TlCoAsO4 (C2/c)

The starting structure is that of TlCuPO4 (C2/c), with Cu replaced by Co, and P replaced by As.

Method
VASP relaxed the atoms and the lattice in PBE+U, with PBE PAW potentials (O, Co, As, Tl_d), a 520 eV cutoff, Gaussian smearing of 0.05 eV, U = 3.32 eV on Co d and 5×5×1 k-points along the computed cell's own vectors. r2SCAN was run once at that geometry, with no U, from the same starting spins. The spins are collinear and spin–orbit coupling is left out, so no moment has an orbital part. An atom's moment is the part within a sphere round it, so the atoms' moments needn't add up to the cell's. In a test, such moments on V to Ni lay typically 0.2 to 0.4 μB from measured ordered moments. In a test, a search of spin orders like the one below ended with antiparallel spins for three in four known antiferromagnets, and with parallel ones for seven in eight ferromagnets.

Computing times, on virtual CPUs of a shared Intel Xeon server
Method | k-points | Work | Runs | Total CPU time
PBE+U (VASP) | 5×5×1 | 1 cell of 28 atoms, relaxed | 11 | 12 h
r2SCAN (VASP) | 5×5×1 | 1 cell of 28 atoms, fixed geometry | 1 | 2.4 h
A total includes any relaxation, mostly from another method's geometry, and further runs for band edges, spin states, other properties or references, whose cells and meshes can differ.

The PBE+U formation energy is against the pure elements, each relaxed by the same method but with no U on Co. It includes the fitted corrections of Wang et al. (2021) that the Materials Project uses: −0.687 eV for each O and −1.638 eV for each Co. In a test on known compounds, such values lay typically 0.05 eV per atom from measured enthalpies, and over 0.18 in one case of ten. It doesn't show whether the crystal is stable against other compounds.

Structure
The crystal is monoclinic (C2/c). Its 28-atom cell in fractional coordinates:
a, b, c = 5.158, 5.158, 19.233 Å; α, β, γ = 92.06°, 92.06°, 89.96°
O 0.0798 0.5349 0.7099
O 0.4651 0.9202 0.7901
O 0.9202 0.4651 0.2901
O 0.5349 0.0798 0.2099
O 0.8468 0.3942 0.4337
O 0.6058 0.1532 0.0663
O 0.1532 0.6058 0.5663
O 0.3942 0.8468 0.9337
O 0.5764 0.6358 0.6634
O 0.3642 0.4236 0.8366
O 0.4236 0.3642 0.3366
O 0.6358 0.5764 0.1634
O 0.1786 0.0311 0.6634
O 0.9689 0.8214 0.8366
O 0.8214 0.9689 0.3366
O 0.0311 0.1786 0.1634
Co 0.2712 0.227 0.75
Co 0.773 0.7288 0.75
Co 0.7288 0.773 0.25
Co 0.227 0.2712 0.25
As 0.251 0.7066 0.6479
As 0.2934 0.749 0.8521
As 0.749 0.2934 0.3521
As 0.7066 0.251 0.1479
Tl 0.7894 0.2618 0.5684
Tl 0.7382 0.2106 0.9316
Tl 0.2106 0.7382 0.4316
Tl 0.2618 0.7894 0.0684

Spin moments in μB, in the same order of atoms:
PBE+U: 0.00 0.00 0.00 0.00 0.00 0.00 0.00 0.00 −0.04 0.04 −0.04 0.04 0.04 −0.04 0.04 −0.04 2.69 −2.69 2.69 −2.69 0.00 0.00 0.00 0.00 0.00 0.00 0.00 0.00
r2SCAN: 0.00 0.00 0.00 0.00 0.00 0.00 0.00 0.00 −0.06 0.06 −0.06 0.06 0.06 −0.06 0.06 −0.06 2.65 −2.65 2.65 −2.65 0.00 0.00 0.00 0.00 0.00 0.00 0.00 0.00

Results
Property | Method and value
Net spin moment of the 28-atom cell | PBE+U gives 0.00 μB, r2SCAN gives 0.00 μB
Formation energy | PBE+U gives −1.496 eV/atom
Volume | PBE+U gives 18.25 Å³ per atom

In PBE+U the state given has antiparallel spins that cancel, and a gap at the computed k-points. Its spins started with sizes of 4 μB on Co. The crystal was first relaxed from a start with parallel spins, and two other patterns of signs were then tried at that geometry. The lower lay 18 meV per atom of Co below the first state, so it was relaxed in its turn and is the one given. The first had parallel spins, with a net moment of 12.00 μB for this cell. An order that wasn't tried may lie lower. The relaxation kept the symmetry of the atoms and their starting spins. Any distortions of under 0.02 Å were then averaged out.